Relaxed structures: Ga3BN3P

In Ga3BN3P, every Ga atom was replaced by Al or In. Each began in the structure of Ga3BN3P, and the atoms and the lattice relaxed within its symmetry.

Ga3BN3P (P3m1), relaxed in r2SCAN (our DFT code):
{"group": "P3m1", "cell": {"a": 3.184, "c": 10.553}, "sites": [["B", "1a", 0, 0, 0.531], ["Ga", "1a", 0, 0, 0.9905], ["Ga", "1b", "1/3", "2/3", 0.2377], ["Ga", "1b", "1/3", "2/3", 0.7446], ["N", "1a", 0, 0, 0.1745], ["N", "1a", 0, 0, 0.6818], ["N", "1b", "1/3", "2/3", 0.9286], ["P", "1b", "1/3", "2/3", 0.4613]]}

Ga3BN3P (P3m1), relaxed in PBEsol (our DFT code):
{"group": "P3m1", "cell": {"a": 3.179, "c": 10.55}, "sites": [["B", "1a", 0, 0, 0.5309], ["Ga", "1a", 0, 0, 0.9907], ["Ga", "1b", "1/3", "2/3", 0.2383], ["Ga", "1b", "1/3", "2/3", 0.7445], ["N", "1a", 0, 0, 0.1747], ["N", "1a", 0, 0, 0.6811], ["N", "1b", "1/3", "2/3", 0.9285], ["P", "1b", "1/3", "2/3", 0.4614]]}

Ga3BN3P (P3m1), relaxed in LDA (Quantum ESPRESSO):
{"group": "P3m1", "cell": {"a": 3.154, "c": 10.474}, "sites": [["B", "1a", 0, 0, 0.5308], ["Ga", "1a", 0, 0, 0.9908], ["Ga", "1b", "1/3", "2/3", 0.2383], ["Ga", "1b", "1/3", "2/3", 0.7447], ["N", "1a", 0, 0, 0.1746], ["N", "1a", 0, 0, 0.6811], ["N", "1b", "1/3", "2/3", 0.9285], ["P", "1b", "1/3", "2/3", 0.4611]]}

Al3BN3P (P3m1), relaxed in r2SCAN (our DFT code):
{"group": "P3m1", "cell": {"a": 3.133, "c": 10.283}, "sites": [["Al", "1a", 0, 0, 0.9868], ["Al", "1b", "1/3", "2/3", 0.228], ["Al", "1b", "1/3", "2/3", 0.7452], ["B", "1a", 0, 0, 0.5353], ["N", "1a", 0, 0, 0.1718], ["N", "1a", 0, 0, 0.6911], ["N", "1b", "1/3", "2/3", 0.9305], ["P", "1b", "1/3", "2/3", 0.4614]]}

Al3BN3P (P3m1), relaxed in PBEsol (our DFT code):
{"group": "P3m1", "cell": {"a": 3.133, "c": 10.29}, "sites": [["Al", "1a", 0, 0, 0.9869], ["Al", "1b", "1/3", "2/3", 0.2286], ["Al", "1b", "1/3", "2/3", 0.745], ["B", "1a", 0, 0, 0.5354], ["N", "1a", 0, 0, 0.172], ["N", "1a", 0, 0, 0.6902], ["N", "1b", "1/3", "2/3", 0.9302], ["P", "1b", "1/3", "2/3", 0.4616]]}

Al3BN3P (P3m1), relaxed in LDA (Quantum ESPRESSO):
{"group": "P3m1", "cell": {"a": 3.111, "c": 10.229}, "sites": [["Al", "1a", 0, 0, 0.9871], ["Al", "1b", "1/3", "2/3", 0.2288], ["Al", "1b", "1/3", "2/3", 0.7452], ["B", "1a", 0, 0, 0.5353], ["N", "1a", 0, 0, 0.172], ["N", "1a", 0, 0, 0.69], ["N", "1b", "1/3", "2/3", 0.9303], ["P", "1b", "1/3", "2/3", 0.4614]]}

In3BN3P (P3m1), relaxed in r2SCAN (our DFT code):
{"group": "P3m1", "cell": {"a": 3.448, "c": 11.514}, "sites": [["B", "1a", 0, 0, 0.5332], ["In", "1a", 0, 0, 0.9925], ["In", "1b", "1/3", "2/3", 0.2487], ["In", "1b", "1/3", "2/3", 0.7378], ["N", "1a", 0, 0, 0.1777], ["N", "1a", 0, 0, 0.6674], ["N", "1b", "1/3", "2/3", 0.923], ["P", "1b", "1/3", "2/3", 0.4698]]}

In3BN3P (P3m1), relaxed in PBEsol (our DFT code):
{"group": "P3m1", "cell": {"a": 3.433, "c": 11.497}, "sites": [["B", "1a", 0, 0, 0.5322], ["In", "1a", 0, 0, 0.993], ["In", "1b", "1/3", "2/3", 0.2494], ["In", "1b", "1/3", "2/3", 0.7381], ["N", "1a", 0, 0, 0.1779], ["N", "1a", 0, 0, 0.6666], ["N", "1b", "1/3", "2/3", 0.923], ["P", "1b", "1/3", "2/3", 0.4698]]}

In3BN3P (P3m1), relaxed in LDA (Quantum ESPRESSO):
{"group": "P3m1", "cell": {"a": 3.397, "c": 11.397}, "sites": [["B", "1a", 0, 0, 0.5319], ["In", "1a", 0, 0, 0.9931], ["In", "1b", "1/3", "2/3", 0.2492], ["In", "1b", "1/3", "2/3", 0.7386], ["N", "1a", 0, 0, 0.1777], ["N", "1a", 0, 0, 0.6668], ["N", "1b", "1/3", "2/3", 0.9231], ["P", "1b", "1/3", "2/3", 0.4695]]}

Al3BN3P (P3m1), held on the lattice of Ga3BN3P, relaxed in r2SCAN (our DFT code):
{"group": "P3m1", "cell": {"a": 3.184, "c": 10.553}, "sites": [["Al", "1a", 0, 0, 0.9866], ["Al", "1b", "1/3", "2/3", 0.2277], ["Al", "1b", "1/3", "2/3", 0.7453], ["B", "1a", 0, 0, 0.5362], ["N", "1a", 0, 0, 0.1708], ["N", "1a", 0, 0, 0.6906], ["N", "1b", "1/3", "2/3", 0.9297], ["P", "1b", "1/3", "2/3", 0.463]]}

Al3BN3P (P3m1), held on the lattice of Ga3BN3P, relaxed in PBEsol (our DFT code):
{"group": "P3m1", "cell": {"a": 3.179, "c": 10.55}, "sites": [["Al", "1a", 0, 0, 0.9868], ["Al", "1b", "1/3", "2/3", 0.2285], ["Al", "1b", "1/3", "2/3", 0.745], ["B", "1a", 0, 0, 0.5364], ["N", "1a", 0, 0, 0.171], ["N", "1a", 0, 0, 0.6895], ["N", "1b", "1/3", "2/3", 0.9294], ["P", "1b", "1/3", "2/3", 0.4633]]}

Al3BN3P (P3m1), held on the lattice of Ga3BN3P, relaxed in LDA (Quantum ESPRESSO):
{"group": "P3m1", "cell": {"a": 3.154, "c": 10.474}, "sites": [["Al", "1a", 0, 0, 0.987], ["Al", "1b", "1/3", "2/3", 0.2286], ["Al", "1b", "1/3", "2/3", 0.7453], ["B", "1a", 0, 0, 0.5363], ["N", "1a", 0, 0, 0.171], ["N", "1a", 0, 0, 0.6894], ["N", "1b", "1/3", "2/3", 0.9295], ["P", "1b", "1/3", "2/3", 0.4629]]}
